Relaxed structures: InS

In InS, one In atom in 16 was replaced by Cd or Sn. All runs used one cell of 32 atoms, in which the atoms and the lattice relaxed.

InS (Pnnm), relaxed in r2SCAN+D3(BJ) (our DFT code):
{"group": "Pnnm", "cell": {"a": 4.491, "b": 10.707, "c": 3.953}, "sites": [["In", "4g", 0.1224, 0.8807, 0], ["S", "4g", 0.0233, 0.3465, 0]]}

Cd substituting for In in InS (Pnnm), 1 in 16, relaxed in r2SCAN (our DFT code):
32
Lattice="-0.1623 0.0101 -9.005 -7.8747 -0.0051 4.6459 -0.0003 10.8003 -0.0152" pbc="T T T"
S -0.16 7.045 -8.881
Cd -0.153 1.347 -8.482
In -2.128 6.676 -7.267
S -2.159 1.636 -6.848
S -2.109 9.134 -6.628
In -2.114 4.073 -6.223
In -0.092 9.529 -5.088
In -4.059 9.518 -4.984
S -0.084 3.731 -4.676
S -4.059 3.753 -4.564
S -0.079 7.093 -4.384
S -4.044 7.078 -4.316
In -0.072 1.305 -3.97
In -4.027 1.317 -3.89
In -2.037 6.698 -2.761
In -6.01 6.671 -2.693
S -5.964 1.631 -2.276
S -2.01 1.676 -2.336
S -6.006 9.129 -2.053
S -2.025 9.145 -2.078
In -1.996 4.122 -1.654
In -5.986 4.068 -1.649
In -3.998 9.513 -0.481
In -0.009 9.473 -0.482
S -3.983 3.748 -0.061
S -0.002 3.792 -0.116
S -3.989 7.073 0.187
In -3.99 1.312 0.614
In -5.939 6.692 1.814
S -5.95 1.67 2.239
S -5.926 9.14 2.497
In -5.939 4.117 2.921

Cd substituting for In in InS (Pnnm), 1 in 16, relaxed in PBEsol (our DFT code):
32
Lattice="-0.1513 -0.0047 -8.3911 -7.8001 0.0023 4.3375 0.0001 10.8537 0.0036" pbc="T T T"
S -0.151 3.837 -8.361
Cd -0.143 1.342 -7.939
In -2.085 6.725 -6.698
S -2.134 1.594 -6.25
S -2.096 9.224 -6.273
In -2.081 4.073 -5.848
In -0.084 9.553 -4.67
In -4.025 9.525 -4.546
S -0.076 3.785 -4.216
S -0.076 7.066 -4.206
S -4.012 3.822 -4.12
S -4.009 7.037 -4.131
In -3.982 1.335 -3.701
In -0.067 1.312 -3.74
In -2.012 6.743 -2.498
In -5.958 6.727 -2.432
S -2.015 9.229 -2.058
S -5.893 1.597 -1.986
S -1.999 1.621 -2.049
S -5.932 9.226 -2.007
In -5.932 4.075 -1.581
In -1.973 4.112 -1.593
In -3.942 9.527 -0.351
In -0.007 9.554 -0.391
S 0 7.054 -0.006
S -3.939 3.824 0.075
S -3.942 7.039 0.065
In -3.954 1.338 0.496
In -5.879 6.745 1.768
S -5.877 1.623 2.218
S -5.861 9.232 2.208
In -5.885 4.114 2.674

Cd substituting for In in InS (Pnnm), 1 in 16, relaxed in r2SCAN+D3(BJ) (our DFT code):
32
Lattice="-0.1545 -0.0009 -8.57 -7.8304 0.0004 4.4275 0 10.8719 -0.0012" pbc="T T T"
S -0.154 7.078 -8.528
Cd -0.146 1.336 -8.118
In -2.1 6.725 -6.869
S -2.142 1.626 -6.43
S -2.099 9.212 -6.368
In -2.093 4.09 -5.951
In -0.086 9.581 -4.795
In -4.04 9.56 -4.684
S -0.079 3.771 -4.359
S -4.031 3.798 -4.256
S -4.023 7.087 -4.175
S -0.077 7.109 -4.248
In -0.069 1.31 -3.808
In -4.003 1.327 -3.742
In -2.022 6.744 -2.582
In -5.979 6.726 -2.513
S -5.922 1.627 -2.076
S -1.999 1.656 -2.14
S -2.018 9.218 -2.054
S -5.962 9.213 -2.012
In -5.953 4.091 -1.595
In -1.981 4.134 -1.602
In -3.962 9.561 -0.399
In -0.008 9.559 -0.416
S -3.955 3.799 0.029
S 0 3.833 -0.018
S -3.96 7.087 0.11
In -3.965 1.328 0.543
In -5.903 6.745 1.775
S -5.909 1.656 2.217
S -5.887 9.218 2.302
In -5.909 4.134 2.755

Cd substituting for In in InS (Pnnm), 1 in 16, relaxed in LDA (CP2K) (doubtful: it relaxed to a cell whose proportions differ from the given one's by over 8%):
32
Lattice="-0.1499 -0.0042 -8.3157 -7.7279 0.0021 4.2985 0.0001 10.7725 0.0031" pbc="T T T"
S -0.149 3.815 -8.279
Cd -0.142 1.316 -7.888
In -2.062 6.68 -6.63
S -2.117 1.577 -6.181
S -2.079 9.166 -6.215
In -2.065 4.046 -5.8
In -0.083 9.478 -4.613
In -3.992 9.453 -4.495
S -0.075 3.774 -4.172
S -0.075 6.999 -4.175
S -3.98 3.805 -4.076
S -3.977 6.971 -4.099
In -3.947 1.325 -3.677
In -0.067 1.306 -3.725
In -1.997 6.692 -2.47
In -5.907 6.682 -2.401
S -1.997 9.166 -2.051
S -5.835 1.579 -1.954
S -1.979 1.599 -2.032
S -5.874 9.168 -1.987
In -5.873 4.048 -1.572
In -1.953 4.078 -1.588
In -0.007 9.491 -0.386
In -3.901 9.455 -0.338
S 0 6.998 -0.012
S -3.897 3.807 0.081
S -3.901 6.974 0.059
In -3.916 1.327 0.482
In -5.822 6.694 1.758
S -5.823 1.601 2.197
S -5.806 9.168 2.177
In -5.834 4.08 2.641

Sn substituting for In in InS (Pnnm), 1 in 16, relaxed in r2SCAN (our DFT code):
32
Lattice="-0.1654 0.0627 -9.1723 -7.8474 -0.0313 4.7291 -0.0014 10.819 -0.075" pbc="T T T"
S -0.164 6.96 -9.071
Sn -0.16 1.509 -8.849
In -2.122 6.715 -7.427
S -2.046 1.738 -7.094
S -2.101 9.153 -6.736
In -2.084 4.151 -6.296
In -0.094 9.55 -5.195
In -4.061 9.527 -5.123
S -0.086 3.743 -4.746
S -4.041 3.756 -4.702
S -0.081 7.116 -4.477
S -4.064 7.091 -4.41
In -4.034 1.32 -3.986
In -0.072 1.31 -4.009
In -2.048 6.753 -2.87
In -5.994 6.684 -2.769
S -6.058 1.706 -2.434
S -2.031 1.731 -2.405
S -5.99 9.122 -2.078
S -2.016 9.16 -2.14
In -2.039 4.185 -1.745
In -5.992 4.119 -1.638
In -3.974 9.496 -0.537
In -0.008 9.38 -0.448
S -3.978 3.725 -0.116
S -0.003 3.978 -0.15
S -3.945 7.06 0.175
In -3.96 1.288 0.6
In -5.904 6.721 1.787
S -5.905 1.7 2.252
S -5.91 9.129 2.518
In -5.873 4.154 2.912

Sn substituting for In in InS (Pnnm), 1 in 16, relaxed in PBEsol (our DFT code) (doubtful: it relaxed to a cell whose proportions differ from the given one's by over 8%):
32
Lattice="-0.1528 0.0372 -8.4759 -7.8322 -0.0186 4.3805 -0.0007 10.8503 -0.039" pbc="T T T"
S -0.153 6.912 -8.492
Sn -0.147 1.467 -8.172
In -2.106 6.74 -6.804
S -2.049 1.676 -6.384
S -2.086 9.226 -6.344
In -2.079 4.145 -5.834
In -0.085 9.555 -4.728
In -4.02 9.527 -4.639
S -0.077 7.073 -4.251
S -4.028 3.83 -4.183
S -0.076 3.809 -4.235
S -4.044 7.032 -4.192
In -0.068 1.325 -3.761
In -4.027 1.337 -3.73
In -2.038 6.765 -2.593
In -5.973 6.722 -2.495
S -6.015 1.657 -2.073
S -2.017 1.667 -2.08
S -2.035 9.229 -2.098
S -5.976 9.207 -2.035
In -2.027 4.161 -1.644
In -5.965 4.126 -1.525
In -0.007 9.402 -0.397
In -3.982 9.508 -0.401
S 0 3.988 -0.014
S -3.941 7.014 0.046
S -3.957 3.811 0.055
In -3.942 1.318 0.508
In -5.888 6.747 1.716
S -5.892 1.648 2.229
S -5.874 9.21 2.211
In -5.866 4.142 2.664

Sn substituting for In in InS (Pnnm), 1 in 16, relaxed in r2SCAN+D3(BJ) (our DFT code):
32
Lattice="-0.1578 0.0444 -8.7555 -7.8349 -0.0222 4.5204 -0.0009 10.8581 -0.0498" pbc="T T T"
S -0.157 6.963 -8.718
Sn -0.152 1.48 -8.43
In -2.111 6.736 -7.057
S -2.046 1.71 -6.673
S -2.094 9.202 -6.493
In -2.079 4.158 -6.013
In -0.089 9.575 -4.924
In -4.04 9.552 -4.84
S -4.032 3.789 -4.397
S -0.08 3.772 -4.443
S -4.05 7.084 -4.271
S -0.078 7.114 -4.335
In -4.027 1.322 -3.824
In -0.069 1.308 -3.848
In -2.041 6.768 -2.705
In -5.98 6.714 -2.608
S -6.031 1.688 -2.222
S -2.024 1.703 -2.215
S -2.023 9.209 -2.107
S -5.977 9.18 -2.044
In -2.031 4.181 -1.681
In -5.975 4.136 -1.564
In -3.972 9.53 -0.462
In -0.008 9.422 -0.417
S -0.001 3.976 -0.073
S -3.964 3.767 -0.02
S -3.941 7.062 0.106
In -3.948 1.3 0.554
In -5.893 6.746 1.744
S -5.892 1.681 2.234
S -5.889 9.187 2.341
In -5.866 4.159 2.767

Sn substituting for In in InS (Pnnm), 1 in 16, relaxed in LDA (CP2K) (doubtful: it relaxed to a cell whose proportions differ from the given one's by over 8%):
32
Lattice="-0.1509 0.034 -8.3713 -7.7709 -0.017 4.3271 -0.0006 10.7824 -0.0349" pbc="T T T"
S -0.151 3.992 -8.381
S -0.151 6.867 -8.391
Sn -0.145 1.448 -8.063
In -2.089 6.702 -6.707
S -2.032 1.653 -6.294
S -2.069 9.179 -6.273
In -2.06 4.118 -5.774
In -0.084 9.488 -4.65
In -3.986 9.466 -4.563
S -0.075 3.793 -4.172
S -0.076 7.013 -4.205
S -3.995 3.816 -4.123
S -4.009 6.978 -4.143
In -3.998 1.329 -3.702
In -0.067 1.314 -3.729
In -5.925 6.685 -2.45
In -2.019 6.721 -2.543
S -2.016 9.18 -2.074
S -5.967 1.636 -2.036
S -2.006 1.642 -2.048
S -5.929 9.162 -2.016
In -2.011 4.128 -1.637
In -5.92 4.101 -1.518
In -3.952 9.449 -0.377
In -0.007 9.355 -0.383
S -3.914 6.961 0.042
S -3.927 3.799 0.063
In -3.909 1.312 0.483
In -5.845 6.704 1.713
S -5.84 1.625 2.208
S -5.831 9.163 2.182
In -5.82 4.111 2.619
